Relaxed structures: LiYMo3O8

One point defect at a time was put into LiYMo3O8: O vacancy (next to 1 Li); Mo vacancy. The perfect cell has 26 atoms. Its lattice was held, and the atoms relaxed.

LiYMo3O8 (P3m1), relaxed in HSE06:
{"group": "P3m1", "cell": {"a": 5.748, "c": 5.178}, "sites": [["Li", "1a", 0, 0, 0.9883], ["Mo", "3d", 0.375, 0.1875, 0.4302], ["O", "1a", 0, 0, 0.6261], ["O", "1c", "2/3", "1/3", 0.1575], ["O", "3d", 0.1557, 0.3114, 0.2152], ["O", "3d", 0.5031, 0.0061, 0.6571], ["Y", "1b", "1/3", "2/3", 0.9565]]}

LiYMo3O8 (P3m1), relaxed in PBEsol:
{"group": "P3m1", "cell": {"a": 5.755, "c": 5.165}, "sites": [["Li", "1a", 0, 0, 0.9872], ["Mo", "3d", 0.3735, 0.1867, 0.4297], ["O", "1a", 0, 0, 0.6257], ["O", "1c", "2/3", "1/3", 0.1558], ["O", "3d", 0.1559, 0.3118, 0.2141], ["O", "3d", 0.5026, 0.0053, 0.6601], ["Y", "1b", "1/3", "2/3", 0.9555]]}

A neutral O vacancy (next to 1 Li) in LiYMo3O8 (P3m1), 26-atom cell, relaxed in HSE06:
{"group": "P3m1", "cell": {"a": 5.748, "c": 10.356}, "sites": [["Li", "1a", 0, 0, 0.4974], ["Li", "1a", 0, 0, 0.9869], ["Mo", "3d", 0.3008, 0.1504, 0.2276], ["Mo", "3d", 0.3746, 0.1873, 0.7117], ["O", "1a", 0, 0, 0.8094], ["O", "1c", "2/3", "1/3", 0.123], ["O", "1c", "2/3", "1/3", 0.576], ["O", "3d", 0.1545, 0.309, 0.1029], ["O", "3d", 0.1568, 0.3136, 0.6051], ["O", "3d", 0.5036, 0.0073, 0.8266], ["O", "3d", 0.506, 0.012, 0.3232], ["Y", "1b", "1/3", "2/3", 0.4663], ["Y", "1b", "1/3", "2/3", 0.9724]]}

A neutral O vacancy (next to 1 Li) in LiYMo3O8 (P3m1), 26-atom cell, relaxed in PBEsol:
{"group": "P3m1", "cell": {"a": 5.755, "c": 10.331}, "sites": [["Li", "1a", 0, 0, 0.4946], ["Li", "1a", 0, 0, 0.9873], ["Mo", "3d", 0.3024, 0.1512, 0.228], ["Mo", "3d", 0.3733, 0.1866, 0.7112], ["O", "1a", 0, 0, 0.8089], ["O", "1c", "2/3", "1/3", 0.1219], ["O", "1c", "2/3", "1/3", 0.5748], ["O", "3d", 0.1552, 0.3104, 0.1026], ["O", "3d", 0.1572, 0.3143, 0.6042], ["O", "3d", 0.5032, 0.0064, 0.8277], ["O", "3d", 0.5063, 0.0126, 0.3252], ["Y", "1b", "1/3", "2/3", 0.4668], ["Y", "1b", "1/3", "2/3", 0.972]]}

A neutral O vacancy (next to 1 Li) in LiYMo3O8 (P3m1), 26-atom cell, relaxed in r2SCAN:
{"group": "P3m1", "cell": {"a": 5.776, "c": 10.365}, "sites": [["Li", "1a", 0, 0, 0.4966], ["Li", "1a", 0, 0, 0.9872], ["Mo", "3d", 0.3015, 0.1507, 0.2279], ["Mo", "3d", 0.3742, 0.1871, 0.7115], ["O", "1a", 0, 0, 0.8096], ["O", "1c", "2/3", "1/3", 0.122], ["O", "1c", "2/3", "1/3", 0.5746], ["O", "3d", 0.1547, 0.3094, 0.1023], ["O", "3d", 0.1568, 0.3136, 0.6044], ["O", "3d", 0.5034, 0.0067, 0.8275], ["O", "3d", 0.5061, 0.0123, 0.3244], ["Y", "1b", "1/3", "2/3", 0.4667], ["Y", "1b", "1/3", "2/3", 0.9725]]}

A neutral Mo vacancy in LiYMo3O8 (P3m1), 26-atom cell, relaxed in HSE06:
25
Lattice="5.7482 0 0 -2.8741 4.9781 0 0 0 10.3558" pbc="T T T"
O 1.812 3.881 0.912
O 0.344 1.485 1.01
O -1.428 4.177 1.215
O 3.091 1.535 1.283
Mo 1.745 0.852 2.06
Mo 2.715 3.565 2.496
O 1.349 2.541 3.196
O 5.45 0.094 3.322
O 4.018 2.806 3.41
O 2.377 0.151 3.556
Y -0.084 3.319 4.885
Li 0.017 0.019 5.19
O 2.868 1.641 5.994
O -0.013 1.556 6.283
O -1.537 4.176 6.309
O 1.508 4.177 6.269
Mo 1.611 0.908 7.402
Mo 4.121 0.909 7.401
Mo 2.865 3.089 7.403
O 2.866 4.959 8.402
O 2.866 0.014 8.599
O 4.269 2.447 8.595
O 1.452 2.45 8.564
Y 0.051 3.222 10.14
Li -2.857 4.97 10.267

A neutral Mo vacancy in LiYMo3O8 (P3m1), 26-atom cell, relaxed in PBEsol:
25
Lattice="5.755 0 0 -2.8775 4.984 0 0 0 10.3307" pbc="T T T"
O 1.811 3.877 0.887
O 0.309 1.506 1.019
O -1.427 4.174 1.204
O 3.066 1.561 1.317
Mo 1.7 0.832 2.079
Mo 2.717 3.523 2.477
O 1.336 2.544 3.217
O 5.481 0.097 3.271
O 4.049 2.793 3.416
O 2.358 0.15 3.598
Y -0.079 3.327 4.873
Li 0.045 0.021 5.143
O 2.877 1.647 5.969
O 1.52 4.185 6.241
O -0.004 1.56 6.26
O -1.527 4.18 6.294
Mo 1.613 0.908 7.379
Mo 4.138 0.907 7.374
Mo 2.872 3.103 7.38
O 2.875 4.968 8.378
O 2.876 0.013 8.59
O 1.454 2.456 8.552
O 4.284 2.452 8.582
Y 0.049 3.237 10.102
Li 0.009 0.009 10.239

A neutral Mo vacancy in LiYMo3O8 (P3m1), 26-atom cell, relaxed in r2SCAN:
25
Lattice="5.7758 0 0 -2.8879 5.002 0 0 0 10.3653" pbc="T T T"
O 1.815 3.904 0.909
O 0.329 1.501 1.025
O -1.436 4.196 1.203
O 3.098 1.552 1.276
Mo 1.747 0.841 2.057
Mo 2.719 3.567 2.503
O 1.355 2.549 3.218
O 5.486 0.097 3.322
O 4.054 2.808 3.408
O 2.394 0.153 3.574
Y -0.084 3.334 4.882
Li 0.024 0.022 5.187
O 2.883 1.65 5.987
O -0.01 1.565 6.285
O -1.541 4.197 6.312
O 1.518 4.198 6.267
Mo 1.619 0.911 7.408
Mo 4.145 0.91 7.405
Mo 2.879 3.108 7.408
O 2.882 4.984 8.416
O 2.88 0.012 8.62
O 1.457 2.463 8.58
O 4.294 2.46 8.612
Y 0.047 3.24 10.144
Li 0.009 0.001 10.281
